Crystal record: Nb3V3Mo6Si4 (P1)

This crystal was derived from V3Mo3Si2 (R32) by replacing 50% of the V by Nb in an ordered pattern.

We optimised the atoms and lattice with plane-wave r2SCAN in our DFT code. For comparison we relaxed it with the hybrid HSE06 (our DFT code) and the machine-learned potential PET-MAD-S 1.6.

Computing times, on virtual CPUs of a shared AMD EPYC server
Method | k-points | One run
r2SCAN (our DFT code) | 6×6×6 | 3.2 min on 2 CPUs
r2SCAN (GPAW) | 6×6×6 | not given
TASK (VASP) | 6×6×6 | not given
r2SCAN+D3(BJ) (our DFT code) | 6×6×6 | 2.4 min on 2 CPUs
HSE06 (our DFT code) | 6×6×6 | 3.1 min on 12 CPUs
PET-MAD-S 1.6 | n/a | under 1 s on 1 CPU
One run is the wall time to compute the 16-atom cell from scratch, at fixed geometry with those k-points, plus any analysis of its bands, orbitals and charges, which differs between methods.

HSE06 tends to make a metal's bands too wide and its moments too large, so a GGA is often nearer to measurement. The density of states is a broadened average over interpolated bands, and can be 20% or more from the value at the Fermi level itself.

The crystal is triclinic (P1). Its primitive cell in fractional coordinates:
a, b, c = 6.931, 6.918, 6.89 Å; α, β, γ = 119.79°, 119.97°, 59.65°
Si 0.1285 0.1272 0.8825
Si 0.6242 0.6222 0.3775
Si 0.3701 0.3787 0.6167
Si 0.876 0.8727 0.1231
Nb 0.7506 0.2502 0.4988
Nb 0.2531 0.7477 0.0014
Nb 0.7481 0.0006 0.7497
V 0.2485 0.5002 0.2489
V 0.4981 0.7499 0.7495
V 0.0017 0.2523 0.2522
Mo 0.0018 0.4982 0.7511
Mo 0.4993 0.0007 0.2484
Mo 0.4942 0.254 0.0038
Mo 0.0046 0.7444 0.4936
Mo 0.2492 0.9992 0.5003
Mo 0.752 0.5016 0.0024

Property | Method and value
Formation energy (eV/atom) | r2SCAN gives −0.457, HSE06 gives −0.495, PET-MAD-S 1.6 gives −0.426
Volume per atom (Å³) | r2SCAN gives 14.59, HSE06 gives 14.40, PET-MAD-S 1.6 gives 14.57
Bulk modulus (GPa) | PET-MAD-S 1.6 gives 192
Density of states within 0.4 eV of E_F (states/eV per atom) | r2SCAN gives 0.45, HSE06 gives 0.32

It has no band gap in r2SCAN, and the states at the Fermi level are mainly Mo d and V d. It has none in HSE06 either.

At 0 K, PET-MAD-S 1.6 finds no imaginary vibration at the zone centre. Its r2SCAN energy of mixing from V3Mo3Si2 and Nb3Mo3Si2 in the R32 structure is +25 meV/atom.